Relaxed structures: Ga5P4Sb

Films of Ga5P4Sb with (100) faces were cut to different thicknesses. Each has the bulk's composition, and bare surfaces. Indices refer to the conventional cell of the ordered crystal (I-4). On the cubic axes of the simpler crystal in which P and Sb aren't told apart, (100) is of the type {310}. The in-plane lattice was held at the bulk's, and all atoms relaxed.

The (100) surface of Ga5P4Sb (I-4), 4.4 Å film, relaxed in r2SCAN:
10
Lattice="5.5845 0 0 0 8.8197 0 0 0 16.7468" pbc="T T F"
P 5.256 4.05 6.481
P 1.487 3.11 7.146
Ga 1.7 0.678 7.26
Ga 5.175 6.036 8.029
Sb 4.547 0 8.373
Ga 3.122 4.41 8.373
Ga 5.175 2.784 8.718
Ga 1.7 8.141 9.487
P 1.487 5.71 9.601
P 5.256 4.769 10.266

The (100) surface of Ga5P4Sb (I-4), 4.4 Å film, relaxed in PBEsol:
10
Lattice="5.5699 0 0 0 8.7932 0 0 0 16.7468" pbc="T T F"
P 5.216 4.063 6.492
P 1.49 3.131 7.112
Ga 1.685 0.699 7.271
Ga 5.19 6.041 8.037
Sb 4.515 0 8.373
Ga 3.136 4.397 8.373
Ga 5.19 2.752 8.71
Ga 1.685 8.094 9.476
P 1.49 5.662 9.635
P 5.216 4.73 10.255

The (100) surface of Ga5P4Sb (I-4), 8.8 Å film, relaxed in r2SCAN:
20
Lattice="5.5845 0 0 0 8.8197 0 0 0 21.1437" pbc="T T F"
Ga 1.316 1.049 6.248
P 4.983 4.602 6.888
P 1.095 3.258 7.538
Sb 4.203 0.03 7.876
Ga 5.568 6.583 7.934
Ga 3.06 4.377 8.475
Ga 0.1 1.875 9.211
P 1.734 6.147 9.411
Ga 2.974 8.048 10.116
P 4.286 3.444 10.279
P 1.494 0.965 10.865
Ga 0.182 5.182 11.027
P 4.526 7.083 11.733
Ga 2.892 2.535 11.933
Ga 0.268 0.033 12.668
Ga 2.776 6.647 13.21
Sb 1.41 4.38 13.267
P 3.887 1.152 13.606
P 2.191 8.627 14.255
Ga 4.108 3.361 14.896

The (100) surface of Ga5P4Sb (I-4), 8.8 Å film, relaxed in PBEsol:
20
Lattice="5.5699 0 0 0 8.7932 0 0 0 21.1437" pbc="T T F"
Ga 1.326 0.887 6.485
P 4.964 4.576 6.887
P 1.093 3.243 7.514
Sb 4.184 0.033 7.898
Ga 5.533 6.549 7.965
Ga 3.051 4.358 8.463
Ga 0.111 1.88 9.214
P 1.741 6.124 9.415
Ga 2.966 8.028 10.14
P 4.271 3.432 10.268
P 1.486 0.964 10.875
Ga 0.181 5.162 11.003
P 4.526 7.066 11.729
Ga 2.896 2.517 11.929
Ga 0.266 0.038 12.68
Sb 1.399 4.363 13.246
Ga 2.748 6.641 13.179
P 3.878 1.154 13.63
P 2.18 8.613 14.257
Ga 4.111 3.51 14.659

The (100) surface of Ga5P4Sb (I-4), 13.2 Å film, relaxed in r2SCAN:
30
Lattice="5.5845 0 0 0 8.8197 0 0 0 25.5406" pbc="T T F"
Ga 1.307 0.952 6.318
P 4.915 4.549 6.853
P 1.032 3.205 7.519
Ga 5.481 6.572 7.843
Sb 4.176 0.052 7.954
Ga 2.969 4.334 8.414
Ga 0.125 1.869 9.299
P 1.653 6.164 9.298
Ga 2.874 8.008 10.13
P 4.225 3.457 10.212
Ga 5.579 5.322 10.876
P 1.508 0.896 11.011
P 4.325 7.147 11.811
Ga 2.991 2.483 11.947
Ga 0.153 0 12.77
Sb 1.481 4.41 12.77
Ga 2.991 6.336 13.594
P 4.325 1.673 13.73
P 1.508 7.924 14.53
Ga 5.579 3.498 14.665
P 4.225 5.362 15.329
Ga 2.874 0.812 15.41
P 1.653 2.656 16.243
Ga 0.125 6.95 16.242
Ga 2.969 4.485 17.127
Sb 4.176 8.768 17.587
Ga 5.481 2.248 17.698
P 1.032 5.615 18.022
P 4.915 4.27 18.688
Ga 1.307 7.868 19.223

The (100) surface of Ga5P4Sb (I-4), 13.2 Å film, relaxed in PBEsol:
30
Lattice="5.5699 0 0 0 8.7932 0 0 0 25.5406" pbc="T T F"
Ga 1.311 0.809 6.562
P 4.896 4.519 6.865
P 1.027 3.187 7.512
Ga 5.446 6.54 7.876
Sb 4.164 0.063 7.978
Ga 2.961 4.313 8.417
Ga 0.139 1.875 9.321
P 1.66 6.139 9.304
Ga 2.861 7.99 10.143
P 4.211 3.447 10.22
Ga 5.564 5.308 10.862
P 1.504 0.9 11.027
P 4.319 7.127 11.803
Ga 2.99 2.476 11.962
Ga 0.151 0 12.77
Sb 1.469 4.397 12.77
Ga 2.99 6.317 13.578
P 4.319 1.666 13.738
P 1.504 7.893 14.513
Ga 5.564 3.485 14.678
P 4.211 5.346 15.321
Ga 2.861 0.804 15.398
P 1.66 2.654 16.237
Ga 0.139 6.918 16.22
Ga 2.961 4.48 17.124
Sb 4.164 8.73 17.563
Ga 5.446 2.253 17.665
P 1.027 5.606 18.028
P 4.896 4.274 18.675
Ga 1.311 7.984 18.979

The (100) surface of Ga5P4Sb (I-4), 17.6 Å film, relaxed in r2SCAN:
40
Lattice="5.5845 0 0 0 8.8197 0 0 0 29.9375" pbc="T T F"
Ga 1.285 0.948 6.31
P 4.901 4.559 6.825
P 1.016 3.21 7.498
Ga 5.456 6.576 7.831
Sb 4.135 0.044 7.965
Ga 2.955 4.348 8.39
Ga 0.097 1.87 9.273
P 1.625 6.164 9.287
Ga 2.838 7.995 10.149
P 4.213 3.472 10.184
Ga 5.579 5.32 10.884
P 1.465 0.902 10.992
P 4.288 7.11 11.828
Ga 2.946 2.514 11.889
Ga 0.095 8.803 12.734
Sb 1.469 4.423 12.806
P 4.26 1.689 13.656
Ga 3.022 6.315 13.686
P 1.481 7.937 14.477
Ga 5.511 3.464 14.643
Ga 2.718 0.946 15.294
P 4.273 5.293 15.46
P 1.468 2.721 16.281
Ga 0.23 6.915 16.252
Sb 4.261 8.807 17.132
Ga 2.887 4.427 17.203
Ga 0.154 1.896 18.048
P 1.496 6.119 18.11
P 4.257 3.508 18.946
Ga 2.787 7.909 19.053
P 1.42 0.938 19.753
Ga 0.046 5.234 19.789
Ga 2.889 2.539 20.665
P 4.417 7.065 20.651
Ga 0.162 0.062 21.548
Sb 1.342 4.366 21.972
Ga 2.664 6.654 22.106
P 3.808 1.199 22.44
P 2.109 8.671 23.112
Ga 4.077 3.462 23.628

The (100) surface of Ga5P4Sb (I-4), 17.6 Å film, relaxed in PBEsol:
40
Lattice="5.5699 0 0 0 8.7932 0 0 0 29.9375" pbc="T T F"
Ga 1.284 0.796 6.558
P 4.884 4.521 6.842
P 1.012 3.185 7.496
Ga 5.421 6.537 7.868
Sb 4.121 0.046 7.999
Ga 2.948 4.322 8.397
Ga 0.11 1.868 9.299
P 1.633 6.136 9.296
P 4.201 3.456 10.196
Ga 2.826 7.971 10.173
Ga 5.566 5.301 10.876
P 1.459 0.9 11.016
P 4.28 7.082 11.832
Ga 2.943 2.503 11.907
Ga 0.094 8.771 12.745
Sb 1.462 4.413 12.809
P 4.251 1.675 13.668
Ga 3.021 6.298 13.688
P 1.477 7.91 14.479
Ga 5.489 3.452 14.641
Ga 2.704 0.945 15.296
P 4.262 5.28 15.459
Ga 0.236 6.892 16.249
P 1.466 2.722 16.27
Sb 4.247 8.776 17.128
Ga 2.878 4.419 17.193
Ga 0.158 1.893 18.031
P 1.496 6.107 18.106
P 4.244 3.497 18.921
Ga 2.781 7.888 19.061
P 1.416 0.94 19.741
Ga 0.041 5.219 19.764
Ga 2.895 2.529 20.638
P 4.418 7.054 20.641
Ga 0.163 0.075 21.54
Sb 1.336 4.35 21.938
Ga 2.636 6.653 22.07
P 3.797 1.211 22.441
P 2.099 8.669 23.096
Ga 4.069 3.6 23.379
